Relaxed structures: WMoS3Se

One point defect at a time was put into WMoS3Se: S vacancy (site 2 of 3); Se vacancy; Mo-on-W antisite. The perfect cell has 24 atoms. Its lattice was held, and the atoms relaxed.

A neutral S vacancy (site 2 of 3) in WMoS3Se (P3m1), 24-atom cell, relaxed in PBE+D3(BJ) (VASP):
{"group": "P3m1", "cell": {"a": 6.362, "c": 12.272}, "sites": [["Mo", "1c", "2/3", "1/3", 0.7588], ["Mo", "3d", 0.1638, 0.3276, 0.7581], ["S", "1c", "2/3", "1/3", 0.1189], ["S", "1c", "2/3", "1/3", 0.374], ["S", "3d", 0.1664, 0.3328, 0.1189], ["S", "3d", 0.1667, 0.3335, 0.3742], ["S", "3d", 0.5007, 0.0015, 0.8831], ["Se", "1a", 0, 0, 0.6186], ["Se", "3d", 0.0048, 0.5024, 0.6191], ["W", "1a", 0, 0, 0.2468], ["W", "3d", 0, 0.5, 0.2465]]}

A neutral Se vacancy in WMoS3Se (P3m1), 24-atom cell, relaxed in PBE+D3(BJ) (VASP):
{"group": "P3m1", "cell": {"a": 6.362, "c": 12.272}, "sites": [["Mo", "1c", "2/3", "1/3", 0.757], ["Mo", "3d", 0.1617, 0.3233, 0.7571], ["S", "1a", 0, 0, 0.8843], ["S", "1c", "2/3", "1/3", 0.1205], ["S", "1c", "2/3", "1/3", 0.3756], ["S", "3d", 0.007, 0.5035, 0.881], ["S", "3d", 0.1663, 0.3327, 0.3757], ["S", "3d", 0.1668, 0.3335, 0.1204], ["Se", "3d", 0.5007, 0.0015, 0.6168], ["W", "1a", 0, 0, 0.2479], ["W", "3d", 0.0001, 0.5001, 0.2482]]}

A neutral Mo-on-W antisite in WMoS3Se (P3m1), 24-atom cell, relaxed in PBE+D3(BJ) (VASP):
{"group": "P3m1", "cell": {"a": 6.362, "c": 12.272}, "sites": [["Mo", "1a", 0, 0, 0.2476], ["Mo", "1c", "2/3", "1/3", 0.7576], ["Mo", "3d", 0.1667, 0.3333, 0.7575], ["S", "1a", 0, 0, 0.8831], ["S", "1c", "2/3", "1/3", 0.1201], ["S", "1c", "2/3", "1/3", 0.3746], ["S", "3d", 0, 0.5, 0.8831], ["S", "3d", 0.1667, 0.3334, 0.12], ["S", "3d", 0.1667, 0.3335, 0.3748], ["Se", "1a", 0, 0, 0.6171], ["Se", "3d", 0, 0.5, 0.6171], ["W", "3d", 0.0011, 0.5005, 0.2474]]}
